Relaxed structures: Cr8Co

In Cr8Co, a fraction x of the Co atoms was replaced by Ni. Every composition used one cell of 18 atoms with 2 of these sites, and the atoms and the lattice relaxed.

Cr8Co (C2/m), spin-polarized, relaxed in r2SCAN (VASP):
{"group": "C2/m", "cell": {"a": 8.931, "b": 8.47, "c": 2.828, "beta": 108.44}, "sites": [["Co", "2a", 0, 0, 0], ["Cr", "4g", 0, 0.3314, 0], ["Cr", "4i", 0.1686, 0.5, 0.6683], ["Cr", "8j", 0.1671, 0.1671, 0.6672]]}

Cr8Co (C2/m), spin-polarized, relaxed in PBEsol (VASP):
{"group": "C2/m", "cell": {"a": 8.872, "b": 8.418, "c": 2.814, "beta": 108.45}, "sites": [["Co", "2a", 0, 0, 0], ["Cr", "4g", 0, 0.3314, 0], ["Cr", "4i", 0.1686, 0.5, 0.669], ["Cr", "8j", 0.1684, 0.1685, 0.6684]]}

Cr16CoNi (C2/m), spin-polarized, relaxed in PBEsol (VASP) (doubtful: the cells may differ in a second way, such as a distortion that only some of them made, so their differences needn't come from the stated change):
{"group": "C2/m", "cell": {"a": 8.863, "b": 8.41, "c": 5.645, "beta": 108.41}, "sites": [["Co", "2c", 0, 0, 0.5], ["Cr", "4g", 0, 0.3308, 0], ["Cr", "4h", 0, 0.3321, 0.5], ["Cr", "4i", 0.1675, 0.5, 0.3342], ["Cr", "4i", 0.1697, 0.5, 0.8349], ["Cr", "8j", 0.1694, 0.1694, 0.3354], ["Cr", "8j", 0.1696, 0.1696, 0.833], ["Ni", "2a", 0, 0, 0]]}

Cr8Ni (C2/m), relaxed in r2SCAN (VASP) (doubtful: the cells may differ in a second way, such as a distortion that only some of them made, so their differences needn't come from the stated change):
{"group": "C2/m", "cell": {"a": 8.888, "b": 8.429, "c": 2.84, "beta": 108.5}, "sites": [["Cr", "4g", 0, 0.3318, 0], ["Cr", "4i", 0.1683, 0.5, 0.6691], ["Cr", "8j", 0.171, 0.171, 0.6694], ["Ni", "2a", 0, 0, 0]]}

Cr8Ni (C2/m), relaxed in PBEsol (VASP) (doubtful: the cells may differ in a second way, such as a distortion that only some of them made, so their differences needn't come from the stated change):
{"group": "C2/m", "cell": {"a": 8.86, "b": 8.404, "c": 2.832, "beta": 108.49}, "sites": [["Cr", "4g", 0, 0.3315, 0], ["Cr", "4i", 0.1685, 0.5, 0.6694], ["Cr", "8j", 0.1706, 0.1706, 0.6691], ["Ni", "2a", 0, 0, 0]]}
